Relaxed structures: PtNiCu2

One point defect at a time was put into PtNiCu2: Ni vacancy; Pt vacancy. The perfect cell has 32 atoms. Its lattice was held, and the atoms relaxed.

PtNiCu2 (P4/mmm), spin-polarized, relaxed in r2SCAN (VASP):
{"group": "P4/mmm", "cell": {"a": 3.653, "c": 3.686}, "sites": [["Cu", "2e", 0, 0.5, 0.5], ["Ni", "1a", 0, 0, 0], ["Pt", "1c", 0.5, 0.5, 0]]}

PtNiCu2 (P4/mmm), spin-polarized, relaxed in PBEsol (VASP):
{"group": "P4/mmm", "cell": {"a": 3.625, "c": 3.681}, "sites": [["Cu", "2e", 0, 0.5, 0.5], ["Ni", "1a", 0, 0, 0], ["Pt", "1c", 0.5, 0.5, 0]]}

A neutral Ni vacancy in PtNiCu2 (P4/mmm), 32-atom cell, spin-polarized, relaxed in r2SCAN (VASP):
{"group": "I4/mmm", "cell": {"a": 10.333, "c": 7.372}, "sites": [["Cu", "16k", 0.1259, 0.3741, 0.25], ["Cu", "16m", 0.1246, 0.1246, 0.2486], ["Ni", "2b", 0, 0, 0.5], ["Ni", "4c", 0, 0.5, 0], ["Ni", "8h", 0.249, 0.249, 0], ["Pt", "8i", 0, 0.248, 0], ["Pt", "8j", 0, 0.2486, 0.5]]}

A neutral Ni vacancy in PtNiCu2 (P4/mmm), 32-atom cell, spin-polarized, relaxed in PBEsol (VASP):
{"group": "I4/mmm", "cell": {"a": 10.253, "c": 7.363}, "sites": [["Cu", "16k", 0.1255, 0.3745, 0.25], ["Cu", "16m", 0.1244, 0.1244, 0.2486], ["Ni", "2b", 0, 0, 0.5], ["Ni", "4c", 0, 0.5, 0], ["Ni", "8h", 0.2493, 0.2493, 0], ["Pt", "8i", 0, 0.2479, 0], ["Pt", "8j", 0, 0.2491, 0.5]]}

A neutral Pt vacancy in PtNiCu2 (P4/mmm), 32-atom cell, spin-polarized, relaxed in r2SCAN (VASP):
{"group": "I4/mmm", "cell": {"a": 10.333, "c": 7.372}, "sites": [["Cu", "16k", 0.1255, 0.3745, 0.25], ["Cu", "16m", 0.1224, 0.1224, 0.2454], ["Ni", "8i", 0, 0.2465, 0], ["Ni", "8j", 0, 0.2485, 0.5], ["Pt", "2b", 0, 0, 0.5], ["Pt", "4c", 0, 0.5, 0], ["Pt", "8h", 0.2489, 0.2489, 0]]}

A neutral Pt vacancy in PtNiCu2 (P4/mmm), 32-atom cell, spin-polarized, relaxed in PBEsol (VASP):
{"group": "I4/mmm", "cell": {"a": 10.253, "c": 7.363}, "sites": [["Cu", "16k", 0.1256, 0.3744, 0.25], ["Cu", "16m", 0.1224, 0.1224, 0.2439], ["Ni", "8i", 0, 0.2479, 0], ["Ni", "8j", 0, 0.2484, 0.5], ["Pt", "2b", 0, 0, 0.5], ["Pt", "4c", 0, 0.5, 0], ["Pt", "8h", 0.2495, 0.2495, 0]]}
